Relaxed structures: VPt4Pd2

Films of VPt4Pd2 were cut with (001) or (100) faces. Each has the bulk's composition, and bare surfaces. Indices refer to the conventional cell of the ordered crystal (C2/m). The in-plane lattice was held at the bulk's, and all atoms relaxed.

VPt4Pd2 (C2/m), relaxed in PBEsol:
{"group": "C2/m", "cell": {"a": 8.67, "b": 3.853, "c": 6.139, "beta": 98.41}, "sites": [["Pd", "4i", 0.2137, 0.5, 0.1346], ["Pt", "4i", 0.0665, 0.5, 0.721], ["Pt", "4i", 0.1445, 0, 0.421], ["V", "2a", 0, 0, 0]]}

The (001) surface of VPt4Pd2 (C2/m), 12.2 Å film, relaxed in r2SCAN:
14
Lattice="4.7778 0.004 0 -1.5722 3.5388 0 0 0 24.1912" pbc="T T F"
Pt 1.573 2.817 6.729
Pt 3.897 1.731 7.268
Pd 1.408 0.626 8.167
V 2.375 3.174 9.053
Pd -0.019 2.11 9.883
Pt 2.399 1.066 10.694
Pt 3.175 3.529 11.617
Pt 0.759 2.456 12.574
Pt 3.107 1.381 13.497
Pd 0.748 0.332 14.308
V 1.559 2.811 15.138
Pd -0.68 1.817 16.024
Pt 1.609 0.715 16.923
Pt 2.361 3.168 17.463

The (001) surface of VPt4Pd2 (C2/m), 12.2 Å film, relaxed in PBEsol:
14
Lattice="4.7438 -0.0003 0 -1.5641 3.5207 0 0 0 24.1912" pbc="T T F"
Pt 1.564 2.803 6.731
Pt 3.879 1.723 7.315
Pd 1.434 0.637 8.196
V 2.357 3.155 9.052
Pd -0.023 2.098 9.9
Pt 2.375 1.055 10.719
Pt 3.147 3.506 11.621
Pt 0.754 2.443 12.571
Pt 3.089 1.373 13.472
Pd 0.744 0.33 14.292
V 1.544 2.794 15.139
Pd -0.713 1.791 15.995
Pt 1.586 0.705 16.876
Pt 2.337 3.146 17.46

The (100) surface of VPt4Pd2 (C2/m), 8.6 Å film, relaxed in r2SCAN:
14
Lattice="3.8723 0 0 0 6.1725 0 0 0 20.9537" pbc="T T F"
Pd 0 4.981 6.594
Pt 1.936 3.07 7.176
Pt 0 1.189 7.749
V 1.936 5.509 8.277
Pt 0 3.724 8.902
Pt 1.936 1.733 9.586
Pd 0 6.09 10.183
Pd 1.936 4.346 10.77
Pt 0 2.531 11.368
Pt 1.936 0.539 12.052
V 0 4.927 12.677
Pt 1.936 3.075 13.204
Pt 0 1.194 13.778
Pd 1.936 5.456 14.36

The (100) surface of VPt4Pd2 (C2/m), 8.6 Å film, relaxed in PBEsol:
14
Lattice="3.8525 0 0 0 6.1395 0 0 0 20.9537" pbc="T T F"
Pd 0 4.948 6.631
Pt 1.926 3.055 7.196
Pt 0 1.186 7.763
V 1.926 5.484 8.295
Pt 0 3.697 8.921
Pt 1.926 1.731 9.587
Pd 0 6.06 10.178
Pd 1.926 4.321 10.776
Pt 0 2.51 11.367
Pt 1.926 0.544 12.033
V 0 4.897 12.659
Pt 1.926 3.055 13.19
Pt 0 1.186 13.757
Pd 1.926 5.433 14.323
